Relaxed structures: CdIn2GeN4

In CdIn2GeN4, every Ge atom was replaced by Si or Sn. Each began in the structure of CdIn2GeN4, and the atoms and the lattice relaxed within its symmetry.

CdIn2GeN4 (I-42m), relaxed in PBEsol+D3 (SIESTA):
{"group": "I-42m", "cell": {"a": 4.972, "c": 9.274}, "sites": [["Cd", "2a", 0, 0, 0], ["Ge", "2b", 0, 0, 0.5], ["In", "4d", 0, 0.5, 0.25], ["N", "8i", 0.2185, 0.2185, 0.6179]]}

CdIn2SiN4 (I-42m), relaxed in PBEsol (our DFT code):
{"group": "I-42m", "cell": {"a": 4.893, "c": 9.029}, "sites": [["Cd", "2a", 0, 0, 0], ["In", "4d", 0, 0.5, 0.25], ["N", "8i", 0.2075, 0.2075, 0.6131], ["Si", "2b", 0, 0, 0.5]]}

CdIn2SiN4 (I-42m), relaxed in HSEsol (VASP):
{"group": "I-42m", "cell": {"a": 4.871, "c": 8.947}, "sites": [["Cd", "2a", 0, 0, 0], ["In", "4d", 0, 0.5, 0.25], ["N", "8i", 0.2066, 0.2066, 0.6138], ["Si", "2b", 0, 0, 0.5]]}

CdIn2SnN4 (I-42m), relaxed in PBEsol (our DFT code):
{"group": "I-42m", "cell": {"a": 5.017, "c": 9.831}, "sites": [["Cd", "2a", 0, 0, 0], ["In", "4d", 0, 0.5, 0.25], ["N", "8i", 0.2347, 0.2347, 0.6254], ["Sn", "2b", 0, 0, 0.5]]}

CdIn2SnN4 (I-42m), relaxed in LDA (Quantum ESPRESSO):
{"group": "I-42m", "cell": {"a": 4.961, "c": 9.733}, "sites": [["Cd", "2a", 0, 0, 0], ["In", "4d", 0, 0.5, 0.25], ["N", "8i", 0.235, 0.235, 0.6259], ["Sn", "2b", 0, 0, 0.5]]}

CdIn2SnN4 (I-42m), relaxed in HSEsol (VASP):
{"group": "I-42m", "cell": {"a": 4.978, "c": 9.775}, "sites": [["Cd", "2a", 0, 0, 0], ["In", "4d", 0, 0.5, 0.25], ["N", "8i", 0.2326, 0.2326, 0.6259], ["Sn", "2b", 0, 0, 0.5]]}

CdIn2SnN4 (I-42m), relaxed in HSE06 (VASP):
{"group": "I-42m", "cell": {"a": 5.019, "c": 9.848}, "sites": [["Cd", "2a", 0, 0, 0], ["In", "4d", 0, 0.5, 0.25], ["N", "8i", 0.2319, 0.2319, 0.626], ["Sn", "2b", 0, 0, 0.5]]}

CdIn2SnN4 (I-42m), relaxed in PBEsol+D3 (SIESTA):
{"group": "I-42m", "cell": {"a": 5.046, "c": 9.835}, "sites": [["Cd", "2a", 0, 0, 0], ["In", "4d", 0, 0.5, 0.25], ["N", "8i", 0.236, 0.236, 0.6255], ["Sn", "2b", 0, 0, 0.5]]}

CdIn2SnN4 (I-42m), held on the lattice of CdIn2GeN4, relaxed in r2SCAN (our DFT code):
{"group": "I-42m", "cell": {"a": 4.97, "c": 9.272}, "sites": [["Cd", "2a", 0, 0, 0], ["In", "4d", 0, 0.5, 0.25], ["N", "8i", 0.2349, 0.2349, 0.6256], ["Sn", "2b", 0, 0, 0.5]]}

CdIn2SnN4 (I-42m), held on the lattice of CdIn2GeN4, relaxed in PBEsol (our DFT code):
{"group": "I-42m", "cell": {"a": 4.945, "c": 9.301}, "sites": [["Cd", "2a", 0, 0, 0], ["In", "4d", 0, 0.5, 0.25], ["N", "8i", 0.2364, 0.2364, 0.6254], ["Sn", "2b", 0, 0, 0.5]]}

CdIn2SnN4 (I-42m), held on the lattice of CdIn2GeN4, relaxed in HSEsol (VASP):
{"group": "I-42m", "cell": {"a": 4.918, "c": 9.216}, "sites": [["Cd", "2a", 0, 0, 0], ["In", "4d", 0, 0.5, 0.25], ["N", "8i", 0.2345, 0.2345, 0.6258], ["Sn", "2b", 0, 0, 0.5]]}

CdIn2SnN4 (I-42m), held on the lattice of CdIn2GeN4, relaxed in HSE06 (VASP):
{"group": "I-42m", "cell": {"a": 4.958, "c": 9.277}, "sites": [["Cd", "2a", 0, 0, 0], ["In", "4d", 0, 0.5, 0.25], ["N", "8i", 0.2339, 0.2339, 0.6259], ["Sn", "2b", 0, 0, 0.5]]}
